Relaxed structures: HfZrCN

In HfZrCN, one N atom in 8 (next to 6 Hf) was replaced by B or P. All runs used one cell of 32 atoms, in which the atoms and the lattice relaxed.

HfZrCN (R3m), relaxed in PBEsol (VASP):
{"group": "R3m", "cell": {"a": 3.245, "c": 31.746}, "sites": [["C", "3a", 0, 0, 0.6277], ["C", "3a", 0, 0, 0.8738], ["Hf", "3a", 0, 0, 0.7499], ["Hf", "3a", 0, 0, 0], ["N", "3a", 0, 0, 0.1217], ["N", "3a", 0, 0, 0.3767], ["Zr", "3a", 0, 0, 0.2503], ["Zr", "3a", 0, 0, 0.4999]]}

B substituting for N (next to 6 Hf) in HfZrCN (R3m), 1 in 8, relaxed in PBEsol (VASP):
{"group": "R3m", "cell": {"a": 6.516, "c": 31.85}, "sites": [["B", "3a", 0, 0, 0.3762], ["C", "3a", 0, 0, 0.6268], ["C", "3a", 0, 0, 0.8736], ["C", "9b", 0.0001, 0.5, 0.8736], ["C", "9b", 0.0018, 0.5009, 0.6271], ["Hf", "3a", 0, 0, 0.7499], ["Hf", "3a", 0, 0, 0.9994], ["Hf", "9b", 0.1667, 0.3334, 0.083], ["Hf", "9b", 0.1679, 0.3358, 0.333], ["N", "3a", 0, 0, 0.1231], ["N", "9b", 0.167, 0.3341, 0.7103], ["N", "9b", 0.1689, 0.3377, 0.4557], ["Zr", "3a", 0, 0, 0.2504], ["Zr", "3a", 0, 0, 0.5002], ["Zr", "9b", 0.0005, 0.5003, 0.5004], ["Zr", "9b", 0.167, 0.334, 0.5836]]}

P substituting for N (next to 6 Hf) in HfZrCN (R3m), 1 in 8, relaxed in PBEsol (VASP):
{"group": "R3m", "cell": {"a": 6.557, "c": 32.081}, "sites": [["C", "3a", 0, 0, 0.1262], ["C", "3a", 0, 0, 0.375], ["C", "9b", 0.0007, 0.5003, 0.1262], ["C", "9b", 0.1677, 0.3353, 0.7064], ["Hf", "3a", 0, 0, 0.0005], ["Hf", "3a", 0, 0, 0.2499], ["Hf", "9b", 0.0137, 0.5068, 0.0028], ["Hf", "9b", 0.1746, 0.3492, 0.5806], ["N", "3a", 0, 0, 0.8752], ["N", "9b", 0.0042, 0.5021, 0.8773], ["N", "9b", 0.1668, 0.3336, 0.9563], ["P", "3a", 0, 0, 0.6245], ["Zr", "3a", 0, 0, 0.4998], ["Zr", "3a", 0, 0, 0.7501], ["Zr", "9b", 0.0021, 0.5011, 0.7507], ["Zr", "9b", 0.1672, 0.3344, 0.8326]]}
